Relaxed structures from a DFT study of Ga on C's site in SiC (F-43m)

They can include metastable forms and reference structures, such as a clean host or a free molecule. Learned potentials proposed many of the starting structures, and made any amorphous part.

A periodic cell (C71GaSi72, charge -1), relaxed in r2SCAN:
144
Lattice="-8.7134 -6.535 6.535 -8.7134 -6.535 -6.535 8.7134 -6.535 6.535" pbc="T T T"
Si -6.389 -6.684 -4.211
C -7.625 -7.692 -3.201
C -5.378 -5.448 -3.201
Si -10.884 -8.712 -2.182
Si -8.714 -6.536 -2.176
Si -6.534 -8.75 -2.144
Si -4.326 -6.543 -2.142
C -9.806 -11.981 -1.083
C -5.437 -11.985 -1.084
C -11.973 -9.794 -1.097
C -7.625 -9.829 -1.064
C -3.269 -9.801 -1.092
C -9.802 -7.625 -1.085
C -5.443 -7.636 -1.078
C -3.251 -5.449 -1.064
Si -8.715 -13.062 0.01
Si -10.899 -10.89 -0.003
Si -6.53 -10.903 0.008
Si -2.179 -10.889 -0.002
Si -8.717 -8.721 0.002
Si -4.353 -8.715 0.006
Si -0.003 -8.71 -0.001
Si -6.538 -6.541 -0.002
Si -2.17 -6.532 0.012
Si -4.367 -4.368 0.007
Si -2.209 -2.215 -0.004
C -9.807 -14.154 1.092
C -5.438 -14.155 1.09
C -11.986 -11.982 1.088
C -7.624 -11.981 1.09
C -3.261 -11.982 1.09
Ga 1.091 -11.982 1.09
C -9.809 -9.807 1.087
C -5.441 -9.809 1.09
C -1.157 -9.735 1.091
C -7.625 -7.632 1.088
C -3.287 -7.602 1.092
C 1.09 -7.626 1.09
C -5.464 -5.448 1.091
C -1.07 -5.448 1.091
C -3.284 -3.293 1.089
C 1.089 -3.268 1.09
C -1.155 -1.157 1.088
Si -8.715 -15.242 2.176
Si -10.899 -13.073 2.181
Si -6.531 -13.061 2.169
Si -2.177 -13.073 2.182
Si -13.068 -10.89 2.18
Si -8.718 -10.901 2.168
Si -4.35 -10.891 2.18
Si -10.896 -8.713 2.172
Si -6.532 -8.72 2.174
Si -2.21 -8.678 2.186
Si 2.182 -8.712 2.18
Si -8.708 -6.54 2.18
Si -4.367 -6.527 2.177
Si 0.004 -6.539 2.186
Si -2.167 -4.363 2.17
Si 2.175 -4.356 2.185
Si -0.003 -2.182 2.18
Si -0.144 -10.743 2.323
C -7.625 -14.133 3.244
C -7.624 -9.827 3.241
C -3.249 -5.446 3.246
C -11.973 -14.167 3.276
C -3.268 -14.161 3.271
C -9.81 -11.981 3.262
C -5.441 -11.979 3.264
C -1.154 -11.978 3.334
C -11.979 -9.8 3.269
C -3.276 -9.796 3.275
C 1.091 -9.736 3.334
C -9.805 -7.633 3.254
C -5.449 -7.627 3.264
C -1.092 -7.614 3.279
C 3.269 -7.621 3.269
C 1.092 -5.448 3.275
C -1.087 -3.275 3.27
C 3.273 -3.281 3.277
Si -6.534 -15.213 4.322
Si -6.534 -10.895 4.35
Si -8.715 -8.748 4.322
Si -4.325 -4.352 4.323
Si -10.885 -15.251 4.36
Si -8.719 -13.066 4.35
Si -4.353 -13.064 4.356
Si -10.898 -10.898 4.357
Si -2.209 -10.885 4.392
Si 2.182 -10.89 4.359
Si -4.363 -8.711 4.36
Si 0.002 -8.68 4.393
Si 4.351 -8.718 4.356
Si -6.534 -6.537 4.357
Si -2.18 -6.53 4.358
Si 2.184 -6.534 4.364
Si -0.001 -4.363 4.363
Si 4.362 -4.364 4.357
C -7.625 -16.269 5.38
C -9.803 -14.153 5.445
C -5.443 -14.146 5.438
C -7.626 -11.98 5.439
C 1.09 -11.98 5.445
C -9.807 -9.815 5.436
C -5.448 -9.808 5.443
C -7.625 -7.692 5.38
C -3.265 -7.628 5.443
C 5.44 -7.633 5.438
C -5.38 -5.444 5.381
C -3.285 -11.979 5.469
C -1.092 -9.793 5.458
C 3.268 -9.802 5.453
C 1.093 -7.601 5.473
Si -6.39 -17.278 6.391
Si -8.858 -6.682 6.391
Si -4.325 -15.212 6.529
Si -6.54 -13.071 6.529
Si -2.167 -13.059 6.538
Si -8.712 -10.89 6.53
Si -4.367 -10.894 6.544
Si 0.005 -10.884 6.534
Si -6.534 -8.717 6.534
Si -2.18 -8.712 6.541
Si 2.184 -8.709 6.541
Si -4.356 -6.539 6.532
Si 4.366 -6.539 6.534
C -5.377 -16.27 7.623
C -3.25 -14.134 7.622
C -5.463 -11.98 7.623
C -1.07 -11.98 7.624
C -3.249 -9.825 7.625
C 1.091 -9.796 7.627
C -5.378 -7.694 7.625
Si -4.367 -13.066 8.704
Si -2.167 -10.9 8.709
Si 2.177 -10.886 8.718
Si -4.324 -8.75 8.72
Si 4.363 -8.714 8.709
C -3.283 -11.983 9.778
C 1.09 -11.982 9.805
C -1.087 -9.801 9.799
C 3.273 -9.793 9.793
Si -2.209 -13.078 10.856
Si -0.001 -10.89 10.89
C -1.156 -11.982 11.914

A periodic cell (C71GaSi72, charge +1, atomic moments summing to 1.2 μB), relaxed in r2SCAN:
144
Lattice="-8.7134 -6.535 6.535 -8.7134 -6.535 -6.535 8.7134 -6.535 6.535" pbc="T T T"
Si -6.361 -6.722 -4.164
C -7.635 -7.67 -3.217
C -5.407 -5.439 -3.225
Si -10.886 -8.712 -2.18
Si -6.533 -8.753 -2.136
Si -4.323 -6.546 -2.14
C -9.806 -11.982 -1.085
C -11.973 -9.797 -1.097
C -7.629 -9.824 -1.07
C -3.267 -9.805 -1.091
C -9.805 -7.63 -1.08
C -5.444 -7.631 -1.082
C -3.254 -5.445 -1.073
Si -8.715 -13.064 0.009
Si -10.892 -10.891 -0.004
Si -6.532 -10.905 0.007
Si -2.19 -10.889 0.006
Si -8.719 -8.723 0.006
Si -4.354 -8.719 0.005
Si -6.538 -6.538 0.002
Si -2.167 -6.536 0.008
Si -4.362 -4.363 0.006
Si -2.206 -2.215 -0.012
C -9.808 -14.156 1.092
C -11.984 -11.981 1.086
C -7.625 -11.981 1.09
C -3.264 -11.981 1.091
Ga 1.09 -11.926 1.087
C -9.809 -9.808 1.092
C -5.443 -9.808 1.087
C -1.136 -9.762 1.095
C -7.625 -7.632 1.086
C -3.278 -7.613 1.087
C 1.092 -7.631 1.087
C -1.071 -5.452 1.087
C -5.454 -5.448 1.089
C -3.27 -3.284 1.091
C 1.086 -3.266 1.089
C -1.125 -1.126 1.093
Si -10.893 -13.071 2.178
Si -6.531 -13.062 2.168
Si -2.195 -13.067 2.19
Si -13.058 -10.889 2.171
Si -8.717 -10.902 2.171
Si -4.357 -10.89 2.181
Si -10.897 -8.717 2.172
Si -6.532 -8.72 2.17
Si -2.209 -8.682 2.192
Si 2.175 -8.711 2.176
Si -8.709 -6.54 2.173
Si -4.36 -6.531 2.173
Si 0.006 -6.541 2.183
Si -2.16 -4.365 2.168
Si 2.17 -4.36 2.184
Si -0.002 -2.196 2.182
Si -0.196 -10.75 2.393
C -7.625 -14.138 3.245
C -7.622 -9.82 3.249
C -3.24 -5.451 3.238
C -11.978 -14.164 3.272
C -3.269 -14.163 3.268
C -9.809 -11.983 3.266
C -5.443 -11.979 3.265
C -11.982 -9.804 3.268
C -3.277 -9.799 3.278
C 1.09 -9.755 3.326
C -9.804 -7.63 3.257
C -5.446 -7.63 3.26
C -1.089 -7.621 3.277
C 3.266 -7.629 3.267
C 1.09 -5.45 3.275
C -1.086 -3.271 3.269
C 3.266 -3.274 3.274
C -1.173 -11.989 3.355
Si -6.528 -15.211 4.315
Si -8.719 -8.75 4.317
Si -6.523 -6.534 4.333
Si -4.305 -4.351 4.305
Si -10.885 -15.253 4.36
Si -8.715 -13.069 4.351
Si -4.358 -13.065 4.355
Si -0.013 -13.069 4.382
Si -10.894 -10.896 4.354
Si -6.534 -10.896 4.351
Si -2.227 -10.884 4.411
Si 2.174 -10.887 4.376
Si -4.363 -8.711 4.36
Si -0.005 -8.681 4.399
Si 4.351 -8.718 4.355
Si -2.176 -6.532 4.357
Si 2.181 -6.537 4.364
Si -0.002 -4.366 4.362
Si 4.357 -4.363 4.359
C -7.623 -16.286 5.384
C -9.8 -14.162 5.446
C -5.443 -14.152 5.438
C -7.624 -11.982 5.439
C 1.088 -11.981 5.447
C -9.8 -9.811 5.439
C -5.45 -9.804 5.446
C -7.615 -7.669 5.397
C -3.266 -7.628 5.445
C 5.447 -7.63 5.439
C -5.362 -5.453 5.358
C 3.275 -5.45 5.448
C -3.294 -11.984 5.475
C -1.095 -9.799 5.461
C 3.271 -9.804 5.451
C 1.093 -7.609 5.469
Si -6.34 -17.283 6.32
Si -8.89 -6.721 6.343
Si -8.709 -15.245 6.536
Si -4.327 -15.216 6.523
Si -6.538 -13.071 6.53
Si -2.175 -13.064 6.541
Si -8.709 -10.899 6.531
Si -4.372 -10.896 6.546
Si 0.003 -10.887 6.541
Si -6.537 -8.732 6.534
Si -2.179 -8.711 6.541
Si 2.183 -8.711 6.542
Si -4.34 -6.532 6.523
Si 4.362 -6.539 6.534
C -5.398 -16.296 7.618
C -3.258 -14.145 7.626
C -5.462 -11.98 7.629
C -1.081 -11.982 7.624
C -3.261 -9.816 7.623
C 1.091 -9.799 7.627
C -5.41 -7.661 7.619
C 3.276 -7.621 7.623
Si -4.37 -13.07 8.706
Si -2.171 -10.897 8.708
Si 2.179 -10.889 8.712
Si -4.326 -8.749 8.724
Si 0 -8.708 8.709
Si 4.361 -8.713 8.707
C -3.28 -11.979 9.785
C 1.089 -11.983 9.801
C -1.091 -9.801 9.797
C 3.276 -9.797 9.791
Si -2.211 -13.081 10.851
Si 0.006 -10.885 10.872
C -1.128 -11.973 11.937

A periodic cell (C71GaSi72, charge +3, atomic moments summing to 1.2 μB), relaxed in r2SCAN:
144
Lattice="-8.7134 -6.535 6.535 -8.7134 -6.535 -6.535 8.7134 -6.535 6.535" pbc="T T T"
C -9.81 -7.635 -5.425
Si -6.324 -6.796 -4.142
C -7.635 -7.681 -3.212
C -5.423 -5.442 -3.242
Si -10.883 -8.709 -2.183
Si -6.524 -8.768 -2.125
Si -4.32 -6.56 -2.138
Si -8.715 -6.537 -2.147
C -9.807 -11.98 -1.087
C -11.974 -9.799 -1.096
C -7.63 -9.825 -1.068
C -3.268 -9.804 -1.09
C -9.803 -7.628 -1.084
C -5.446 -7.631 -1.081
C -3.26 -5.44 -1.081
Si -8.718 -13.061 0.009
Si -10.887 -10.89 -0.002
Si -6.534 -10.903 0.011
Si -2.21 -10.884 0.011
Si -8.714 -8.72 0.007
Si -4.357 -8.719 0.008
Si -0.002 -8.684 -0.001
Si -6.536 -6.539 0.008
Si -2.173 -6.534 0.003
Si -4.364 -4.36 -0.002
Si -2.215 -2.22 -0.023
C -9.807 -14.157 1.089
C -11.979 -11.983 1.089
C -7.625 -11.98 1.09
C -3.272 -11.981 1.09
C -9.805 -9.805 1.091
C -5.443 -9.807 1.09
C -1.143 -9.75 1.082
C -7.623 -7.63 1.089
C -3.285 -7.606 1.084
C 1.087 -7.621 1.088
C -5.452 -5.441 1.088
C -1.083 -5.447 1.084
C -3.271 -3.274 1.093
C 1.091 -3.277 1.091
Ga 1.145 -11.92 1.152
Si -10.886 -13.073 2.181
Si -6.535 -13.06 2.168
Si -2.21 -13.06 2.187
Si -13.049 -10.9 2.171
Si -8.716 -10.899 2.172
Si -4.364 -10.888 2.183
Si -10.894 -8.723 2.171
Si -6.531 -8.717 2.171
Si -2.229 -8.663 2.196
Si 2.169 -8.689 2.175
Si -8.709 -6.54 2.168
Si -4.365 -6.525 2.173
Si -0.001 -6.529 2.182
Si -2.166 -4.36 2.169
Si 2.178 -4.37 2.188
Si 0.01 -2.215 2.188
Si -0.252 -10.677 2.396
C -7.631 -14.139 3.245
C -3.251 -5.449 3.247
C -11.974 -14.167 3.273
C -3.268 -14.16 3.267
C -9.805 -11.98 3.266
C -5.444 -11.982 3.265
C -1.144 -11.99 3.322
C -11.985 -9.805 3.267
C -7.615 -9.814 3.257
C -3.276 -9.797 3.275
C 1.093 -9.772 3.299
C -9.8 -7.629 3.264
C -5.445 -7.625 3.262
C -1.094 -7.618 3.272
C 3.263 -7.626 3.268
C 1.086 -5.448 3.273
C -1.089 -3.272 3.268
C 3.271 -3.279 3.275
Si -6.525 -15.196 4.303
Si -10.893 -10.9 4.349
Si -8.726 -8.76 4.311
Si 4.344 -8.722 4.35
Si -6.527 -6.528 4.319
Si -4.307 -4.34 4.304
Si -10.883 -15.254 4.362
Si -8.714 -13.065 4.351
Si -4.358 -13.063 4.353
Si -6.531 -10.9 4.354
Si -2.229 -10.876 4.409
Si 2.17 -10.896 4.382
Si -4.366 -8.709 4.362
Si -0.019 -8.671 4.401
Si -2.179 -6.528 4.362
Si 2.176 -6.532 4.361
Si -0.002 -4.364 4.363
Si 4.357 -4.365 4.366
C -9.812 -18.496 5.434
C -7.635 -16.285 5.389
C -9.803 -14.156 5.443
C -5.446 -14.154 5.439
C -7.623 -11.983 5.441
C -9.8 -9.806 5.443
C -5.446 -9.808 5.446
C 3.263 -9.803 5.446
C -7.6 -7.642 5.428
C -3.267 -7.626 5.445
C 5.443 -7.628 5.443
C -5.394 -5.457 5.389
C 3.269 -5.45 5.448
C -3.285 -11.988 5.466
C 1.087 -11.983 5.451
C -1.094 -9.799 5.454
C 1.09 -7.61 5.46
Si -6.325 -17.216 6.273
Si -8.936 -6.768 6.301
Si -4.32 -15.211 6.511
Si -6.536 -13.065 6.532
Si -2.174 -13.068 6.538
Si -8.708 -10.903 6.531
Si -4.366 -10.898 6.546
Si -0.001 -10.889 6.542
Si -6.527 -8.751 6.543
Si -2.179 -8.71 6.543
Si 2.176 -8.709 6.539
Si -4.329 -6.537 6.535
Si 4.348 -6.537 6.535
C -5.426 -16.316 7.629
C -3.261 -14.153 7.631
C -5.452 -11.984 7.629
C -1.083 -11.987 7.624
C -3.252 -9.824 7.621
C 1.085 -9.797 7.622
C -5.394 -7.681 7.615
C 3.269 -7.622 7.621
Si -4.365 -13.072 8.711
Si -2.167 -10.901 8.709
Si 2.177 -10.883 8.701
Si -4.308 -8.767 8.732
Si -0.003 -8.707 8.706
Si 4.357 -8.705 8.706
C -3.272 -11.978 9.796
C 1.091 -11.98 9.794
C -1.09 -9.803 9.798
C 3.271 -9.796 9.792
Si -2.216 -13.093 10.85
Si 0.009 -10.884 10.855

A periodic cell (C71GaSi72, atomic moments summing to 0.6 μB), relaxed in r2SCAN:
144
Lattice="-8.7134 -6.535 6.535 -8.7134 -6.535 -6.535 8.7134 -6.535 6.535" pbc="T T T"
Si -8.704 -8.72 -4.347
Si -6.365 -6.708 -4.189
C -7.621 -7.694 -3.194
C -5.375 -5.45 -3.196
Si -10.883 -8.712 -2.179
Si -8.714 -6.539 -2.166
Si -6.529 -8.755 -2.137
Si -4.318 -6.545 -2.135
C -9.804 -11.981 -1.084
C -11.972 -9.798 -1.096
C -7.624 -9.83 -1.063
C -3.272 -9.802 -1.093
C -9.803 -7.627 -1.082
C -5.44 -7.634 -1.075
C -3.245 -5.444 -1.063
Si -8.714 -13.065 0.008
Si -10.894 -10.892 -0.002
Si -6.532 -10.905 0.009
Si -2.194 -10.881 0.001
Si -8.714 -8.722 0.004
Si -4.355 -8.715 0.007
Si -0.003 -8.708 0
Si -6.535 -6.54 0
Si -2.167 -6.533 0.012
Si -4.36 -4.362 0.006
Si -2.199 -2.204 -0.006
C -9.806 -14.154 1.092
C -5.439 -14.157 1.09
C -11.983 -11.983 1.089
C -7.623 -11.982 1.092
C -3.263 -11.983 1.091
Ga 1.129 -11.962 1.135
C -9.807 -9.807 1.09
C -5.44 -9.811 1.09
C -1.162 -9.737 1.09
C -7.623 -7.631 1.089
C -3.285 -7.604 1.091
C 1.09 -7.63 1.09
C -5.457 -5.444 1.09
C -1.069 -5.448 1.09
C -3.27 -3.279 1.091
C 1.09 -3.267 1.091
C -1.119 -1.115 1.095
Si -8.715 -15.242 2.173
Si -10.894 -13.072 2.182
Si -6.533 -13.063 2.17
Si -2.188 -13.066 2.193
Si -13.064 -10.899 2.182
Si -8.716 -10.899 2.172
Si -4.355 -10.892 2.182
Si -10.894 -8.717 2.174
Si -6.53 -8.72 2.171
Si -2.215 -8.675 2.19
Si 2.175 -8.718 2.176
Si -8.707 -6.54 2.175
Si -4.363 -6.526 2.174
Si 0.005 -6.539 2.186
Si -2.161 -4.362 2.17
Si 2.176 -4.359 2.186
Si -0.198 -10.754 2.334
C -7.626 -14.136 3.245
C -3.244 -5.448 3.243
C -11.969 -14.167 3.278
C -3.269 -14.163 3.272
C -9.807 -11.978 3.266
C -5.442 -11.982 3.266
C -1.167 -11.984 3.347
C -11.979 -9.801 3.269
C -7.621 -9.817 3.252
C -3.278 -9.798 3.276
C 1.087 -9.764 3.315
C -9.802 -7.629 3.26
C -5.446 -7.629 3.26
C -1.089 -7.619 3.277
C 3.265 -7.629 3.268
C 1.091 -5.449 3.274
C -1.086 -3.27 3.268
C 3.273 -3.281 3.276
Si -6.531 -15.21 4.316
Si -8.713 -8.741 4.327
Si -6.524 -6.535 4.341
Si -4.313 -4.352 4.314
Si -10.884 -15.251 4.361
Si -8.717 -13.066 4.352
Si -4.357 -13.067 4.36
Si -10.893 -10.895 4.359
Si -6.533 -10.896 4.353
Si -2.219 -10.884 4.404
Si 2.183 -10.896 4.364
Si -4.363 -8.711 4.36
Si -0.001 -8.689 4.389
Si 4.351 -8.72 4.356
Si -2.176 -6.532 4.358
Si 2.181 -6.537 4.362
Si 0 -4.363 4.362
Si 4.358 -4.365 4.358
C -7.627 -16.274 5.374
C -9.801 -14.156 5.447
C -5.445 -14.153 5.441
C -7.625 -11.981 5.441
C 1.091 -11.982 5.447
C -9.8 -9.805 5.441
C -5.449 -9.806 5.445
C -7.617 -7.657 5.409
C -3.263 -7.63 5.442
C 5.444 -7.629 5.441
C -5.37 -5.453 5.367
C 3.275 -5.453 5.45
C -3.291 -11.983 5.473
C -1.092 -9.797 5.458
C 3.268 -9.802 5.453
C 1.093 -7.61 5.466
Si -6.384 -17.294 6.33
Si -8.88 -6.666 6.359
Si -4.332 -15.225 6.527
Si -6.54 -13.072 6.532
Si -2.174 -13.066 6.54
Si -8.708 -10.893 6.533
Si -4.369 -10.896 6.547
Si 0.003 -10.888 6.536
Si -6.526 -8.722 6.544
Si -2.178 -8.713 6.542
Si 2.181 -8.711 6.542
Si -4.345 -6.543 6.532
Si 4.361 -6.539 6.535
C -5.405 -16.304 7.62
C -3.259 -14.147 7.626
C -5.463 -11.983 7.627
C -1.076 -11.985 7.624
C -3.249 -9.827 7.624
C 1.089 -9.799 7.627
C -5.372 -7.697 7.627
Si -4.37 -13.071 8.706
Si -2.169 -10.901 8.707
Si 2.179 -10.886 8.713
Si -4.316 -8.754 8.724
Si 4.362 -8.712 8.709
C -3.281 -11.984 9.782
C 1.091 -11.982 9.802
C -1.09 -9.801 9.795
C 3.275 -9.796 9.792
Si -2.211 -13.078 10.854
Si 0.001 -10.882 10.873
C -1.145 -11.969 11.924

A periodic cell (C71GaSi72, charge +2, atomic moments summing to 1.9 μB), relaxed in r2SCAN:
144
Lattice="-8.7134 -6.535 6.535 -8.7134 -6.535 -6.535 8.7134 -6.535 6.535" pbc="T T T"
Si -6.33 -6.742 -4.15
C -7.632 -7.668 -3.223
C -5.402 -5.439 -3.223
Si -10.884 -8.711 -2.182
Si -8.714 -6.535 -2.154
Si -6.528 -8.756 -2.135
Si -4.316 -6.549 -2.136
C -9.806 -11.983 -1.085
C -5.44 -11.983 -1.085
C -11.974 -9.797 -1.093
C -7.629 -9.822 -1.071
C -3.269 -9.802 -1.091
C -9.802 -7.626 -1.086
C -5.444 -7.629 -1.082
C -3.255 -5.442 -1.072
Si -8.714 -13.064 0.009
Si -10.887 -10.891 -0.002
Si -6.533 -10.903 0.008
Si -2.201 -10.891 0
Si -8.717 -8.721 0.005
Si -4.357 -8.718 0.006
Si 0 -8.689 -0.002
Si -6.538 -6.538 0.004
Si -2.17 -6.532 0.008
Si -4.364 -4.363 0.007
Si -2.216 -2.223 -0.013
C -9.807 -14.157 1.09
C -5.44 -14.158 1.09
C -11.982 -11.981 1.087
C -7.625 -11.982 1.09
C -3.267 -11.98 1.09
Ga 1.087 -11.981 1.089
C -9.808 -9.806 1.091
C -5.444 -9.806 1.089
C -1.133 -9.758 1.082
C -7.625 -7.63 1.086
C -3.281 -7.609 1.086
C 1.091 -7.624 1.087
C -1.078 -5.45 1.092
C -5.456 -5.447 1.09
C -3.276 -3.286 1.096
C 1.087 -3.269 1.09
C -1.132 -1.133 1.096
Si -10.89 -13.072 2.179
Si -6.532 -13.062 2.17
Si -2.2 -13.071 2.178
Si -13.048 -10.892 2.178
Si -8.717 -10.901 2.17
Si -4.362 -10.89 2.18
Si -10.895 -8.717 2.172
Si -6.535 -8.719 2.172
Si -2.22 -8.672 2.194
Si 2.178 -8.691 2.179
Si -8.71 -6.54 2.172
Si -4.367 -6.53 2.176
Si 0.005 -6.534 2.185
Si -2.167 -4.364 2.174
Si 2.174 -4.362 2.183
Si -0.002 -2.203 2.18
Si -0.207 -10.685 2.385
C -7.622 -9.819 3.25
C -11.976 -14.165 3.272
C -3.267 -14.162 3.268
C -7.629 -14.142 3.251
C -9.809 -11.981 3.265
C -5.444 -11.98 3.266
C -1.133 -11.988 3.311
C -11.982 -9.802 3.269
C -3.275 -9.799 3.273
C 1.097 -9.76 3.31
C -9.805 -7.63 3.258
C -5.448 -7.628 3.265
C -1.09 -7.621 3.274
C 3.268 -7.623 3.268
C -3.255 -5.453 3.253
C 1.092 -5.449 3.274
C -1.087 -3.273 3.271
C 3.268 -3.274 3.273
Si -6.526 -15.205 4.314
Si -8.724 -8.755 4.315
Si -6.536 -6.537 4.334
Si -4.315 -4.344 4.318
Si -10.885 -15.252 4.36
Si -8.717 -13.064 4.351
Si -4.356 -13.065 4.351
Si -10.893 -10.896 4.355
Si -6.536 -10.897 4.351
Si -2.218 -10.878 4.398
Si 2.179 -10.891 4.38
Si -4.365 -8.711 4.361
Si -0.008 -8.675 4.401
Si 4.35 -8.717 4.355
Si -2.177 -6.532 4.361
Si 2.182 -6.532 4.364
Si -0.001 -4.366 4.363
Si 4.357 -4.363 4.36
C -7.632 -16.294 5.401
C -9.803 -14.155 5.444
C -5.444 -14.152 5.44
C -7.626 -11.981 5.441
C 1.089 -11.98 5.446
C -9.802 -9.811 5.442
C -5.448 -9.806 5.445
C 3.269 -9.803 5.45
C -7.618 -7.668 5.403
C -3.268 -7.627 5.445
C 5.444 -7.631 5.441
C -5.404 -5.453 5.402
C -3.28 -11.986 5.46
C -1.091 -9.8 5.454
C 1.095 -7.611 5.464
Si -6.33 -17.22 6.328
Si -8.92 -6.741 6.328
Si -4.318 -15.207 6.52
Si -6.537 -13.064 6.53
Si -2.169 -13.064 6.537
Si -8.712 -10.899 6.533
Si -4.365 -10.895 6.539
Si 0.004 -10.887 6.541
Si -6.537 -8.738 6.535
Si -2.178 -8.711 6.54
Si 2.182 -8.711 6.542
Si -4.335 -6.536 6.534
Si 4.357 -6.539 6.534
C -5.403 -16.294 7.631
C -3.256 -14.142 7.627
C -5.455 -11.979 7.623
C -1.079 -11.981 7.623
C -3.255 -9.819 7.619
C 1.091 -9.799 7.627
C -5.403 -7.669 7.617
Si -4.367 -13.066 8.706
Si -2.169 -10.898 8.708
Si 2.176 -10.889 8.711
Si -4.318 -8.757 8.727
Si -0.002 -8.708 8.708
Si 4.358 -8.713 8.708
C -3.28 -11.977 9.785
C 1.088 -11.983 9.802
C -1.089 -9.801 9.799
C 3.271 -9.799 9.799
Si -2.218 -13.084 10.847
Si -0.001 -10.891 10.867
C -1.134 -11.974 11.935

A periodic cell (C35GaSi36, charge +4, net moment 1 μB), relaxed in HSE06:
72
Lattice="0 -4.3567 8.7134 8.7134 0 4.3567 -4.3567 8.7134 0" pbc="T T T"
Ga 1.087 1.209 1.087
C -1.113 3.297 1.085
Si -2.225 4.398 2.198
Si 0.043 6.492 2.187
Si 2.455 -0.275 2.451
Si -0.289 2.412 2.468
C 1.07 -1.095 3.284
C -1.152 1.079 3.339
C 3.281 1.113 3.274
C 1.105 3.292 3.29
C 3.269 5.44 3.265
C -1.088 5.451 3.274
C 1.095 7.624 3.266
Si 2.154 6.488 4.335
Si -0.007 0.014 4.397
Si 4.404 -0.005 4.395
Si 2.179 2.189 4.387
Si 6.511 2.187 4.369
Si 4.356 4.347 4.356
Si -0.01 4.384 4.398
Si -2.164 6.503 4.406
C 3.28 -1.083 5.445
C 1.082 1.108 5.443
C 3.275 3.269 5.446
C 1.122 5.441 5.44
C 5.431 5.454 5.44
C 5.453 1.103 5.46
C -1.091 3.271 5.454
C -3.273 5.439 5.454
C 3.253 7.619 5.465
Si 0.008 -2.173 6.512
Si 6.514 0.016 6.548
Si 2.199 0.052 6.5
Si 0 2.187 6.549
Si 4.357 2.195 6.541
Si 2.197 4.35 6.542
Si -2.171 4.363 6.516
Si 0.066 6.548 6.494
Si 4.354 6.513 6.536
C 1.085 -1.064 7.599
C 5.453 -1.084 7.623
C -1.085 1.089 7.63
C 3.278 1.093 7.623
C -3.247 3.258 7.617
C 1.098 3.266 7.622
C 5.444 3.275 7.636
C -1.019 5.433 7.56
C 3.27 5.451 7.626
Si 2.472 -1.945 8.427
Si 6.55 -2.168 8.709
Si 0.008 0.023 8.718
Si 4.396 0.037 8.697
Si -2.179 2.147 8.718
Si 2.186 2.182 8.701
Si 0.039 4.362 8.699
Si 4.347 4.362 8.712
Si 6.484 2.198 8.774
C 5.45 -3.255 9.789
C 3.3 -1.069 9.816
C 7.627 -1.089 9.809
C 1.106 1.084 9.794
C 5.444 1.083 9.836
C -1.069 3.256 9.781
C 3.268 3.267 9.805
Si 2.146 4.345 10.845
Si 4.395 -2.173 10.885
Si 2.18 0.01 10.882
Si 6.545 -0.007 10.908
Si 4.33 2.136 10.855
C 7.616 -3.244 11.976
C 5.45 -1.091 11.986
Si 4.085 4.081 12.799

A periodic cell (C35GaSi36, charge +3, net moment 2 μB), relaxed in HSE06:
72
Lattice="0 -4.3567 8.7134 8.7134 0 4.3567 -4.3567 8.7134 0" pbc="T T T"
C -1.146 3.325 1.075
Ga 1.171 1.157 1.167
Si -2.231 4.403 2.193
Si 0.045 6.484 2.182
Si 2.407 -0.267 2.406
Si -0.277 2.404 2.395
C 1.077 -1.14 3.323
C -1.143 1.087 3.322
C 3.3 1.091 3.293
C 1.1 3.286 3.278
C -1.088 5.444 3.276
C 3.265 5.439 3.263
C 1.098 7.618 3.267
Si 2.156 6.493 4.338
Si -0.002 0.007 4.381
Si 4.398 -0.007 4.39
Si 2.18 2.181 4.367
Si 6.504 2.192 4.363
Si 4.351 4.35 4.355
Si -0.011 4.375 4.388
Si -2.171 6.495 4.408
C 3.278 -1.089 5.447
C 1.082 1.113 5.428
C 3.269 3.267 5.44
C 1.116 5.441 5.44
C 5.421 5.46 5.442
C 5.454 1.1 5.459
C -1.094 3.27 5.453
C -3.276 5.428 5.464
C 3.257 7.626 5.467
Si 0.002 -2.168 6.507
Si 6.515 0.019 6.547
Si 2.191 0.054 6.488
Si -0.003 2.184 6.539
Si 4.355 2.192 6.536
Si 2.19 4.347 6.539
Si -2.176 4.361 6.523
Si 0.052 6.546 6.501
Si 4.354 6.517 6.547
C 5.452 -1.085 7.621
C 1.077 -1.036 7.564
C -1.094 1.091 7.62
C 3.273 1.094 7.617
C -3.253 3.262 7.627
C 1.092 3.264 7.619
C 5.438 3.276 7.632
C -1.036 5.436 7.571
C 3.262 5.446 7.625
Si 2.399 -1.954 8.437
Si 6.541 -2.172 8.707
Si 0.001 0.023 8.707
Si 4.384 0.029 8.695
Si -2.176 2.15 8.725
Si 2.18 2.177 8.701
Si 0.023 4.351 8.706
Si 4.345 4.36 8.715
Si 6.491 2.198 8.76
C 5.441 -3.261 9.787
C 3.294 -1.076 9.806
C 7.617 -1.086 9.8
C 1.11 1.07 9.791
C 5.438 1.089 9.826
C -1.036 3.211 9.792
C 3.262 3.265 9.804
Si 2.142 4.346 10.848
Si 4.378 -2.185 10.886
Si 2.18 0.002 10.876
Si 6.536 -0.005 10.9
Si 4.33 2.142 10.861
C 7.604 -3.241 11.965
C 5.438 -1.09 11.977
Si 4.099 4.12 12.82
